Relaxed structures: Cs2WCl6

Films of Cs2WCl6 with (110) faces were cut to different thicknesses. Each has the bulk's composition, and bare surfaces. The in-plane lattice was held at the bulk's, and all atoms relaxed.

The (110) surface of Cs2WCl6 (Fm-3m), 3.6 Å film, relaxed in r2SCAN (VASP):
9
Lattice="7.2715 0 0 0 10.2835 0 0 0 16.3449" pbc="T T F"
Cl 1.956 5.142 6.483
Cl 5.315 5.142 6.483
Cl 3.636 2.75 8.172
Cs 0 2.856 8.172
W 3.636 5.142 8.172
Cs 0 7.428 8.172
Cl 3.636 7.533 8.172
Cl 1.956 5.142 9.862
Cl 5.315 5.142 9.862

The (110) surface of Cs2WCl6 (Fm-3m), 3.6 Å film, relaxed in PBEsol (Quantum ESPRESSO):
9
Lattice="7.158 0 0 0 10.1229 0 0 0 16.3449" pbc="T T F"
Cl 1.905 5.061 6.498
Cl 5.253 5.061 6.498
Cl 3.579 2.689 8.172
Cs 0 2.831 8.172
W 3.579 5.061 8.172
Cs 0 7.292 8.172
Cl 3.579 7.434 8.172
Cl 1.905 5.061 9.847
Cl 5.253 5.061 9.847

The (110) surface of Cs2WCl6 (Fm-3m), 7.2 Å film, relaxed in r2SCAN (VASP):
18
Lattice="7.2715 0 0 0 10.2835 0 0 0 19.9274" pbc="T T F"
Cl 1.939 5.142 6.549
Cl 5.333 5.142 6.549
Cs 0 2.687 8.21
Cl 3.636 2.758 8.198
W 3.636 5.142 8.181
Cl 3.636 7.526 8.198
Cs 0 7.597 8.21
Cl 1.97 5.142 9.921
Cl 5.302 5.142 9.921
Cl 1.666 0 10.006
Cl 5.606 0 10.006
W 0 0 11.746
Cl 0 2.384 11.729
Cs 3.636 2.455 11.717
Cs 3.636 7.829 11.717
Cl 0 7.9 11.729
Cl 1.697 0 13.379
Cl 5.575 0 13.379

The (110) surface of Cs2WCl6 (Fm-3m), 7.2 Å film, relaxed in PBEsol (Quantum ESPRESSO):
18
Lattice="7.158 0 0 0 10.1229 0 0 0 19.9274" pbc="T T F"
Cl 1.887 5.061 6.614
Cl 5.271 5.061 6.614
Cl 3.579 2.695 8.235
W 3.579 5.061 8.235
Cl 3.579 7.428 8.235
Cs 0 2.66 8.255
Cs 0 7.463 8.255
Cl 1.652 0 9.967
Cl 5.506 0 9.967
Cl 1.927 5.061 9.96
Cl 5.231 5.061 9.96
W 0 0 11.692
Cl 0 2.367 11.693
Cs 3.579 2.401 11.672
Cs 3.579 7.722 11.672
Cl 0 7.756 11.693
Cl 1.692 0 13.314
Cl 5.466 0 13.314

The (110) surface of Cs2WCl6 (Fm-3m), 10.7 Å film, relaxed in r2SCAN (VASP):
27
Lattice="7.2715 0 0 0 10.2835 0 0 0 23.5099" pbc="T T F"
Cl 1.941 5.142 6.469
Cl 5.331 5.142 6.469
Cl 3.636 2.761 8.135
W 3.636 5.142 8.102
Cl 3.636 7.523 8.135
Cs 0 2.677 8.2
Cs 0 7.607 8.2
Cl 1.965 5.142 9.825
Cl 5.306 5.142 9.825
Cl 1.68 0 10.055
Cl 5.591 0 10.055
W 0 0 11.755
Cl 0 2.386 11.755
Cs 3.636 2.56 11.755
Cs 3.636 7.723 11.755
Cl 0 7.898 11.755
Cl 1.68 0 13.455
Cl 5.591 0 13.455
Cl 1.965 5.142 13.685
Cl 5.306 5.142 13.685
Cs 0 2.677 15.31
Cs 0 7.607 15.31
Cl 3.636 2.761 15.375
W 3.636 5.142 15.408
Cl 3.636 7.523 15.375
Cl 1.941 5.142 17.041
Cl 5.331 5.142 17.041

The (110) surface of Cs2WCl6 (Fm-3m), 10.7 Å film, relaxed in PBEsol (Quantum ESPRESSO):
27
Lattice="7.158 0 0 0 10.1229 0 0 0 23.5099" pbc="T T F"
Cl 1.889 5.061 6.561
Cl 5.269 5.061 6.561
Cl 3.579 2.697 8.206
W 3.579 5.061 8.185
Cl 3.579 7.426 8.206
Cs 0 2.65 8.27
Cs 0 7.473 8.27
Cl 1.92 5.061 9.891
Cl 5.238 5.061 9.891
Cl 1.667 0 10.066
Cl 5.491 0 10.066
W 0 0 11.755
Cl 0 2.37 11.755
Cs 3.579 2.51 11.755
Cs 3.579 7.613 11.755
Cl 0 7.753 11.755
Cl 1.667 0 13.444
Cl 5.491 0 13.444
Cl 1.92 5.061 13.619
Cl 5.238 5.061 13.619
Cs 0 2.65 15.24
Cs 0 7.473 15.24
Cl 3.579 2.697 15.304
W 3.579 5.061 15.325
Cl 3.579 7.426 15.304
Cl 1.889 5.061 16.949
Cl 5.269 5.061 16.949

The (110) surface of Cs2WCl6 (Fm-3m), 14.3 Å film, relaxed in r2SCAN (VASP):
36
Lattice="7.2715 0 0 0 10.2835 0 0 0 27.0924" pbc="T T F"
Cl 1.944 5.142 6.464
Cl 5.328 5.142 6.464
Cl 3.636 2.762 8.132
W 3.636 5.142 8.103
Cl 3.636 7.521 8.132
Cs 0 2.679 8.167
Cs 0 7.604 8.167
Cl 1.964 5.142 9.821
Cl 5.307 5.142 9.821
Cl 1.677 0 9.996
Cl 5.594 0 9.996
W 0 0 11.7
Cl 0 2.384 11.71
Cs 3.636 2.567 11.748
Cs 3.636 7.716 11.748
Cl 0 7.9 11.71
Cl 1.687 0 13.378
Cl 5.585 0 13.378
Cl 1.949 5.142 13.715
Cl 5.322 5.142 13.715
Cs 0 2.574 15.344
Cs 0 7.709 15.344
Cl 3.636 2.758 15.382
W 3.636 5.142 15.392
Cl 3.636 7.525 15.382
Cl 1.958 5.142 17.097
Cl 5.313 5.142 17.097
Cl 1.672 0 17.271
Cl 5.6 0 17.271
Cs 3.636 2.462 18.925
Cs 3.636 7.821 18.925
W 0 0 18.99
Cl 0 2.38 18.961
Cl 0 7.904 18.961
Cl 1.692 0 20.629
Cl 5.579 0 20.629

The (110) surface of Cs2WCl6 (Fm-3m), 14.3 Å film, relaxed in PBEsol (Quantum ESPRESSO):
36
Lattice="7.158 0 0 0 10.1229 0 0 0 27.0924" pbc="T T F"
Cl 1.893 5.061 6.577
Cl 5.265 5.061 6.577
Cl 3.579 2.699 8.225
W 3.579 5.061 8.206
Cl 3.579 7.424 8.225
Cs 0 2.652 8.262
Cs 0 7.471 8.262
Cl 1.918 5.061 9.908
Cl 5.24 5.061 9.908
Cl 1.664 0 10.021
Cl 5.494 0 10.021
W 0 0 11.713
Cl 0 2.368 11.73
Cl 0 7.755 11.73
Cs 3.579 2.526 11.777
Cs 3.579 7.597 11.777
Cl 1.675 0 13.381
Cl 5.482 0 13.381
Cl 1.903 5.061 13.712
Cl 5.254 5.061 13.712
Cs 0 2.535 15.315
Cs 0 7.588 15.315
Cl 3.579 2.693 15.362
W 3.579 5.061 15.379
Cl 3.579 7.429 15.362
Cl 1.915 5.061 17.071
Cl 5.243 5.061 17.071
Cl 1.661 0 17.184
Cl 5.497 0 17.184
Cs 3.579 2.409 18.83
Cs 3.579 7.714 18.83
W 0 0 18.887
Cl 0 2.363 18.868
Cl 0 7.76 18.868
Cl 1.686 0 20.516
Cl 5.472 0 20.516
